Crystal record: BaCa2NP (P4/mmm)

This crystal was modelled from SrCa2NP (P4/mmm) by replacing Sr by Ba.

Method
The geometry is from r2SCAN (VASP, 520 eV cutoff) under symmetry constraints. Single-point runs followed with the hybrid HSE06 (VASP) and RPA@r2SCAN (VASP). Values from PBEsol (Quantum ESPRESSO) follow a separate relaxation.

Computing times, on virtual CPUs of a shared Intel Xeon server
Method | k-points | One run
r2SCAN (VASP) | 9×9×8 | not given
r2SCAN (GPAW) | 9×9×8 | 3.6 min on 8 CPUs
PBEsol (Quantum ESPRESSO) | 9×9×8 | not given
rSCAN (VASP) | 9×9×8 | not given
TASK (GPAW) | 9×9×8 | 5.4 min on 2 CPUs
HSE06 (VASP) | 5×5×5 | not given
RPA@r2SCAN (VASP) | n/a | not given
One run is the wall time to compute the 5-atom cell from scratch, at fixed geometry with those k-points, plus any analysis of its bands, orbitals and charges, which differs between methods. The RPA's time for a cell covers about twenty starts of its program, on the primitive cell and several k-meshes, which count as one run.

A machine-learned potential finds that this structure, once disturbed, distorts and gains at least 126 meV per atom. The formation energy's elemental references include orthorhombic P. The RPA's numerical error is about 5 meV per atom in a crystal with a clear gap and 15 in one without, or at times three times that, so it doesn't resolve smaller differences.

Structure
The crystal is tetragonal (P4/mmm). Its primitive cell in extended XYZ format, in Å:
5
Lattice="4.8057 0 0 0 4.8057 0 0 0 5.3378" pbc="T T T"
N 0 0 2.669
P 2.403 2.403 0
Ca 0 2.403 2.669
Ca 2.403 0 2.669
Ba 0 0 0

Properties
Band gap (eV): r2SCAN gives 0.03, HSE06 gives 0.49, PBEsol gives 0.00
Formation energy (eV/atom): r2SCAN gives −1.005, PBEsol gives −0.887, RPA@r2SCAN gives −0.913
Volume per atom (Å³): r2SCAN gives 24.65, PBEsol gives 23.98

The r2SCAN gap is so narrow that the bands may be crossed or inverted. TASK in the program GPAW disagrees on the band gap, giving 0.81 eV.

Stability
At 0 K, the machine-learned potential SevenNet-l3i5 finds it unstable, with imaginary vibration at the zone centre (down to 140i cm⁻¹).